Relaxed structures: CaMgSi2O6

Biaxial strain was applied to CaMgSi2O6 in the (001) plane. Positive strain is tensile. The atoms and the rest of the lattice relaxed, so that the only stress is the imposed one.

CaMgSi2O6 (C2/c), -2% biaxial strain in the (001) plane, relaxed in r2SCAN (VASP):
{"group": "C2/c", "cell": {"a": 9.556, "b": 8.732, "c": 5.284, "beta": 105.08}, "sites": [["Ca", "4e", 0, 0.3024, 0.75], ["Mg", "4e", 0, 0.0897, 0.25], ["O", "8f", 0.1147, 0.0875, 0.6396], ["O", "8f", 0.1388, 0.2462, 0.1763], ["O", "8f", 0.1475, 0.4793, 0.5079], ["Si", "8f", 0.2126, 0.4061, 0.2699]]}

CaMgSi2O6 (C2/c), -2% biaxial strain in the (001) plane, relaxed in PBEsol (VASP):
{"group": "C2/c", "cell": {"a": 9.582, "b": 8.719, "c": 5.293, "beta": 105.16}, "sites": [["Ca", "4e", 0, 0.3026, 0.75], ["Mg", "4e", 0, 0.0896, 0.25], ["O", "8f", 0.114, 0.0889, 0.64], ["O", "8f", 0.1382, 0.2448, 0.172], ["O", "8f", 0.1466, 0.4785, 0.5067], ["Si", "8f", 0.2126, 0.4054, 0.2683]]}

CaMgSi2O6 (C2/c), -1% biaxial strain in the (001) plane, relaxed in r2SCAN (VASP):
{"group": "C2/c", "cell": {"a": 9.653, "b": 8.821, "c": 5.269, "beta": 105.45}, "sites": [["Ca", "4e", 0, 0.3018, 0.75], ["Mg", "4e", 0, 0.0903, 0.25], ["O", "8f", 0.1151, 0.0872, 0.6408], ["O", "8f", 0.1386, 0.2476, 0.179], ["O", "8f", 0.1483, 0.4808, 0.5066], ["Si", "8f", 0.2132, 0.4062, 0.2704]]}

CaMgSi2O6 (C2/c), -1% biaxial strain in the (001) plane, relaxed in PBEsol (VASP):
{"group": "C2/c", "cell": {"a": 9.679, "b": 8.808, "c": 5.278, "beta": 105.56}, "sites": [["Ca", "4e", 0, 0.3019, 0.75], ["Mg", "4e", 0, 0.0902, 0.25], ["O", "8f", 0.1144, 0.0886, 0.6412], ["O", "8f", 0.1379, 0.2463, 0.1748], ["O", "8f", 0.1475, 0.4801, 0.5052], ["Si", "8f", 0.2132, 0.4055, 0.2689]]}

CaMgSi2O6 (C2/c), +1% biaxial strain in the (001) plane, relaxed in r2SCAN (VASP):
{"group": "C2/c", "cell": {"a": 9.848, "b": 9.0, "c": 5.247, "beta": 106.28}, "sites": [["Ca", "4e", 0, 0.3004, 0.25], ["Mg", "4e", 0, 0.0917, 0.75], ["O", "8f", 0.1156, 0.0871, 0.1424], ["O", "8f", 0.1384, 0.2507, 0.6838], ["O", "8f", 0.1505, 0.4843, 0.0021], ["Si", "8f", 0.2143, 0.4065, 0.7705]]}

CaMgSi2O6 (C2/c), +1% biaxial strain in the (001) plane, relaxed in PBEsol (VASP):
{"group": "C2/c", "cell": {"a": 9.875, "b": 8.986, "c": 5.259, "beta": 106.48}, "sites": [["Ca", "4e", 0, 0.3, 0.25], ["Mg", "4e", 0, 0.0917, 0.75], ["O", "8f", 0.1149, 0.0883, 0.1432], ["O", "8f", 0.1376, 0.2493, 0.6803], ["O", "8f", 0.1497, 0.4844, 0.9994], ["Si", "8f", 0.2143, 0.4059, 0.7687]]}

CaMgSi2O6 (C2/c), +2% biaxial strain in the (001) plane, relaxed in r2SCAN (VASP):
{"group": "C2/c", "cell": {"a": 9.946, "b": 9.089, "c": 5.242, "beta": 106.77}, "sites": [["Ca", "4e", 0, 0.2993, 0.25], ["Mg", "4e", 0, 0.0926, 0.75], ["O", "8f", 0.1159, 0.0871, 0.1429], ["O", "8f", 0.1383, 0.2522, 0.6861], ["O", "8f", 0.1518, 0.4867, 0.9983], ["Si", "8f", 0.2149, 0.4068, 0.7699]]}

CaMgSi2O6 (C2/c), +2% biaxial strain in the (001) plane, relaxed in PBEsol (VASP):
{"group": "C2/c", "cell": {"a": 9.973, "b": 9.075, "c": 5.258, "beta": 107.06}, "sites": [["Ca", "4e", 0, 0.2984, 0.25], ["Mg", "4e", 0, 0.0925, 0.75], ["O", "8f", 0.1151, 0.0882, 0.1439], ["O", "8f", 0.1376, 0.2507, 0.6831], ["O", "8f", 0.1509, 0.4876, 0.9939], ["Si", "8f", 0.2149, 0.4062, 0.7676]]}

CaMgSi2O6 (C2/c), +2% biaxial strain in the (001) plane, other dimensions held, relaxed in r2SCAN (VASP):
{"group": "C2/c", "cell": {"a": 9.946, "b": 9.089, "c": 5.262, "beta": 106.08}, "sites": [["Ca", "4e", 0, 0.3002, 0.25], ["Mg", "4e", 0, 0.0929, 0.75], ["O", "8f", 0.1161, 0.0874, 0.1425], ["O", "8f", 0.1378, 0.2531, 0.6844], ["O", "8f", 0.1526, 0.4853, 0.0018], ["Si", "8f", 0.2151, 0.4069, 0.7702]]}

CaMgSi2O6 (C2/c), +2% biaxial strain in the (001) plane, other dimensions held, relaxed in PBEsol (VASP):
{"group": "C2/c", "cell": {"a": 9.973, "b": 9.075, "c": 5.275, "beta": 106.3}, "sites": [["Ca", "4e", 0, 0.2993, 0.25], ["Mg", "4e", 0, 0.0929, 0.75], ["O", "8f", 0.1153, 0.0886, 0.1436], ["O", "8f", 0.137, 0.2516, 0.681], ["O", "8f", 0.1518, 0.4859, 0.9978], ["Si", "8f", 0.215, 0.4062, 0.7677]]}
